Relaxed structures: WN

Biaxial strain was applied to WN in the (0001) plane. Positive strain is tensile. The atoms and the rest of the lattice relaxed, so that the only stress is the imposed one.

WN (P-6m2), +1% biaxial strain in the (0001) plane, relaxed in PBE (VASP):
{"group": "P-6m2", "cell": {"a": 2.896, "c": 2.891}, "sites": [["N", "1e", "2/3", "1/3", 0], ["W", "1b", 0, 0, 0.5]]}

WN (P-6m2), +1% biaxial strain in the (0001) plane, relaxed in WC (Quantum ESPRESSO):
{"group": "P-6m2", "cell": {"a": 2.876, "c": 2.869}, "sites": [["N", "1e", "2/3", "1/3", 0], ["W", "1b", 0, 0, 0.5]]}

WN (P-6m2), +2% biaxial strain in the (0001) plane, relaxed in PBE (VASP):
{"group": "P-6m2", "cell": {"a": 2.925, "c": 2.87}, "sites": [["N", "1e", "2/3", "1/3", 0], ["W", "1b", 0, 0, 0.5]]}

WN (P-6m2), +2% biaxial strain in the (0001) plane, relaxed in WC (Quantum ESPRESSO):
{"group": "P-6m2", "cell": {"a": 2.905, "c": 2.847}, "sites": [["N", "1e", "2/3", "1/3", 0], ["W", "1b", 0, 0, 0.5]]}

WN (P-6m2), +3% biaxial strain in the (0001) plane, relaxed in PBE (VASP):
{"group": "P-6m2", "cell": {"a": 2.953, "c": 2.848}, "sites": [["N", "1e", "2/3", "1/3", 0], ["W", "1b", 0, 0, 0.5]]}

WN (P-6m2), +3% biaxial strain in the (0001) plane, relaxed in WC (Quantum ESPRESSO):
{"group": "P-6m2", "cell": {"a": 2.933, "c": 2.825}, "sites": [["N", "1e", "2/3", "1/3", 0], ["W", "1b", 0, 0, 0.5]]}

WN (P-6m2), +3% biaxial strain in the (0001) plane, other dimensions held, relaxed in PBE (VASP):
{"group": "P-6m2", "cell": {"a": 2.953, "c": 2.914}, "sites": [["N", "1e", "2/3", "1/3", 0], ["W", "1b", 0, 0, 0.5]]}

WN (P-6m2), +3% biaxial strain in the (0001) plane, other dimensions held, relaxed in WC (Quantum ESPRESSO):
{"group": "P-6m2", "cell": {"a": 2.933, "c": 2.892}, "sites": [["N", "1e", "2/3", "1/3", 0], ["W", "1b", 0, 0, 0.5]]}
